Relaxed structures: CoNi7

In CoNi7, one Ni atom in 21 (site 1 of 3) was replaced by Al, Fe or Cu. All runs used one cell of 24 atoms, in which the atoms and the lattice relaxed.

Al substituting for Ni (site 1 of 3) in CoNi7 (P-6m2), 1 in 21, spin-polarized, relaxed in PBEsol:
{"group": "R32", "cell": {"a": 8.511, "c": 12.047}, "sites": [["Al", "3a", 0, 0, 0], ["Co", "9e", 0, 0.6662, 0.5], ["Ni", "6c", 0, 0, 0.3331], ["Ni", "9d", 0, 0.5005, 0], ["Ni", "9e", 0, 0.1659, 0.5], ["Ni", "18f", 0.0002, 0.1684, 0.1673], ["Ni", "18f", 0.0019, 0.5017, 0.3328]]}

Al substituting for Ni (site 1 of 3) in CoNi7 (P-6m2), 1 in 21, spin-polarized, relaxed in r2SCAN:
{"group": "R32", "cell": {"a": 8.54, "c": 12.123}, "sites": [["Al", "3b", 0, 0, 0.5], ["Co", "9d", 0, 0.6656, 0], ["Ni", "6c", 0, 0, 0.1674], ["Ni", "9d", 0, 0.1652, 0], ["Ni", "9e", 0, 0.5004, 0.5], ["Ni", "18f", 0.0004, 0.1687, 0.6672], ["Ni", "18f", 0.0018, 0.5014, 0.8326]]}

Fe substituting for Ni (site 1 of 3) in CoNi7 (P-6m2), 1 in 21, spin-polarized, relaxed in PBEsol:
{"group": "R32", "cell": {"a": 8.502, "c": 12.021}, "sites": [["Co", "9d", 0, 0.6663, 0], ["Fe", "3b", 0, 0, 0.5], ["Ni", "6c", 0, 0, 0.1668], ["Ni", "9d", 0, 0.1663, 0], ["Ni", "9e", 0, 0.5004, 0.5], ["Ni", "18f", 0, 0.1673, 0.3337], ["Ni", "18f", 0.0001, 0.5005, 0.167]]}

Fe substituting for Ni (site 1 of 3) in CoNi7 (P-6m2), 1 in 21, spin-polarized, relaxed in r2SCAN:
{"group": "R32", "cell": {"a": 8.527, "c": 12.125}, "sites": [["Co", "9e", 0, 0.666, 0.5], ["Fe", "3a", 0, 0, 0], ["Ni", "6c", 0, 0, 0.3329], ["Ni", "9d", 0, 0.5005, 0], ["Ni", "9e", 0, 0.1654, 0.5], ["Ni", "18f", 0.0001, 0.1679, 0.1666], ["Ni", "18f", 0.0003, 0.5004, 0.3326]]}

Cu substituting for Ni (site 1 of 3) in CoNi7 (P-6m2), 1 in 21, spin-polarized, relaxed in PBEsol:
{"group": "R32", "cell": {"a": 8.501, "c": 12.025}, "sites": [["Co", "9d", 0, 0.6663, 0], ["Cu", "3b", 0, 0, 0.5], ["Ni", "6c", 0, 0, 0.1668], ["Ni", "9d", 0, 0.1664, 0], ["Ni", "9e", 0, 0.5004, 0.5], ["Ni", "18f", 0.0001, 0.1674, 0.3325], ["Ni", "18f", 0.0012, 0.5009, 0.833]]}

Cu substituting for Ni (site 1 of 3) in CoNi7 (P-6m2), 1 in 21, spin-polarized, relaxed in r2SCAN:
{"group": "R32", "cell": {"a": 8.525, "c": 12.11}, "sites": [["Co", "9e", 0, 0.6657, 0.5], ["Cu", "3a", 0, 0, 0], ["Ni", "6c", 0, 0, 0.3326], ["Ni", "9d", 0, 0.5005, 0], ["Ni", "9e", 0, 0.166, 0.5], ["Ni", "18f", 0.0002, 0.1678, 0.1675], ["Ni", "18f", 0.0014, 0.5008, 0.3329]]}
